Relaxed structures: Ru2PtNi

Films of Ru2PtNi with (110) faces were cut to different thicknesses. Each has the bulk's composition, and bare surfaces. Indices refer to the conventional cell of the ordered crystal (Pmmm). On the tetragonal axes of the simpler crystal in which Ni and Pt aren't told apart, (110) is of the type {101}. The in-plane lattice was held at the bulk's, and all atoms relaxed.

Ru2PtNi (Pmmm), relaxed in optB88-vdW (SIESTA):
{"group": "Pmmm", "cell": {"a": 2.69, "b": 3.805, "c": 5.342}, "sites": [["Ni", "1h", 0.5, 0.5, 0.5], ["Pt", "1f", 0.5, 0.5, 0], ["Ru", "2q", 0, 0, 0.269]]}

The (110) surface of Ru2PtNi (Pmmm), 4.3 Å film, relaxed in r2SCAN (VASP):
8
Lattice="5.2774 0 0 0 4.6343 0 0 0 15.1675" pbc="T T F"
Pt 0 0.778 6.444
Ni 2.639 0.757 6.532
Ru 1.404 3.064 6.603
Ru 3.873 3.064 6.603
Ru 1.404 1.597 8.565
Ru 3.873 1.597 8.565
Ni 2.639 3.904 8.636
Pt 0 3.882 8.723

The (110) surface of Ru2PtNi (Pmmm), 4.3 Å film, relaxed in PBEsol (Quantum ESPRESSO):
8
Lattice="5.245 0 0 0 4.6027 0 0 0 15.1675" pbc="T T F"
Ni 2.623 0.748 6.536
Pt 0 0.772 6.457
Ru 1.389 3.044 6.603
Ru 3.856 3.044 6.603
Ru 1.389 1.585 8.564
Ru 3.856 1.585 8.564
Ni 2.623 3.88 8.632
Pt 0 3.856 8.71

The (110) surface of Ru2PtNi (Pmmm), 4.3 Å film, relaxed in optB88-vdW (SIESTA):
8
Lattice="5.3412 0 0 0 4.6599 0 0 0 15.1675" pbc="T T F"
Pt 0 0.786 6.428
Ni 2.671 0.761 6.518
Ru 1.419 3.088 6.592
Ru 3.922 3.088 6.592
Ru 1.419 1.598 8.576
Ru 3.922 1.598 8.576
Ni 2.671 3.925 8.649
Pt 0 3.9 8.74

The (110) surface of Ru2PtNi (Pmmm), 6.5 Å film, relaxed in r2SCAN (VASP):
12
Lattice="5.2774 0 0 0 4.6343 0 0 0 17.3351" pbc="T T F"
Pt 0 0.828 6.495
Ni 2.639 0.795 6.592
Ru 1.424 3.087 6.554
Ru 3.853 3.087 6.554
Ru 1.406 1.562 8.668
Ru 3.871 1.562 8.668
Pt 0 3.879 8.668
Ni 2.639 3.879 8.668
Ni 2.639 2.33 10.744
Ru 1.424 0.037 10.781
Ru 3.853 0.037 10.781
Pt 0 2.297 10.84

The (110) surface of Ru2PtNi (Pmmm), 6.5 Å film, relaxed in PBEsol (Quantum ESPRESSO):
12
Lattice="5.245 0 0 0 4.6027 0 0 0 17.3351" pbc="T T F"
Pt 0 0.819 6.514
Ni 2.623 0.783 6.597
Ru 1.41 3.066 6.56
Ru 3.835 3.066 6.56
Ru 1.394 1.552 8.668
Ru 3.851 1.552 8.668
Pt 0 3.853 8.668
Ni 2.623 3.853 8.668
Ni 2.623 2.32 10.738
Ru 1.41 0.037 10.775
Ru 3.835 0.037 10.775
Pt 0 2.285 10.821

The (110) surface of Ru2PtNi (Pmmm), 6.5 Å film, relaxed in optB88-vdW (SIESTA):
12
Lattice="5.3412 0 0 0 4.6599 0 0 0 17.3351" pbc="T T F"
Pt 0 0.843 6.473
Ru 1.439 3.114 6.535
Ru 3.903 3.114 6.535
Ni 2.671 0.805 6.579
Ru 1.419 1.571 8.668
Ru 3.922 1.571 8.668
Pt 0 3.901 8.668
Ni 2.671 3.901 8.668
Ru 1.439 0.028 10.8
Ru 3.903 0.028 10.8
Ni 2.671 2.336 10.756
Pt 0 2.298 10.862

The (110) surface of Ru2PtNi (Pmmm), 8.7 Å film, relaxed in r2SCAN (VASP):
16
Lattice="5.2774 0 0 0 4.6343 0 0 0 19.5026" pbc="T T F"
Pt 0 0.784 6.46
Ni 2.639 0.758 6.513
Ru 1.436 3.085 6.559
Ru 3.842 3.085 6.559
Ru 1.42 1.598 8.579
Ru 3.857 1.598 8.579
Pt 0 3.936 8.72
Ni 2.639 3.933 8.741
Pt 0 2.287 10.783
Ni 2.639 2.29 10.761
Ru 1.42 4.624 10.924
Ru 3.857 4.624 10.924
Ru 1.436 3.137 12.944
Ru 3.842 3.137 12.944
Pt 0 0.805 13.043
Ni 2.639 0.83 12.989

The (110) surface of Ru2PtNi (Pmmm), 8.7 Å film, relaxed in PBEsol (Quantum ESPRESSO):
16
Lattice="5.245 0 0 0 4.6027 0 0 0 19.5026" pbc="T T F"
Pt 0 0.782 6.488
Ni 2.623 0.754 6.534
Ru 1.42 3.068 6.572
Ru 3.825 3.068 6.572
Ru 1.406 1.584 8.596
Ru 3.839 1.584 8.596
Pt 0 3.902 8.718
Ni 2.623 3.899 8.737
Pt 0 2.278 10.784
Ni 2.623 2.281 10.765
Ru 1.406 4.596 10.907
Ru 3.839 4.596 10.907
Ru 1.42 3.112 12.931
Ru 3.825 3.112 12.931
Pt 0 0.795 13.014
Ni 2.623 0.824 12.968

The (110) surface of Ru2PtNi (Pmmm), 8.7 Å film, relaxed in optB88-vdW (SIESTA):
16
Lattice="5.3412 0 0 0 4.6599 0 0 0 19.5026" pbc="T T F"
Pt 0 0.814 6.416
Ni 2.671 0.777 6.488
Ru 1.446 3.126 6.535
Ru 3.896 3.126 6.535
Ru 1.43 1.622 8.563
Ru 3.911 1.622 8.563
Pt 0 3.976 8.715
Ni 2.671 3.972 8.747
Pt 0 2.281 10.788
Ni 2.671 2.285 10.756
Ru 1.43 4.634 10.939
Ru 3.911 4.634 10.939
Ni 2.671 0.82 13.014
Ru 1.446 3.131 12.968
Ru 3.896 3.131 12.968
Pt 0 0.783 13.087
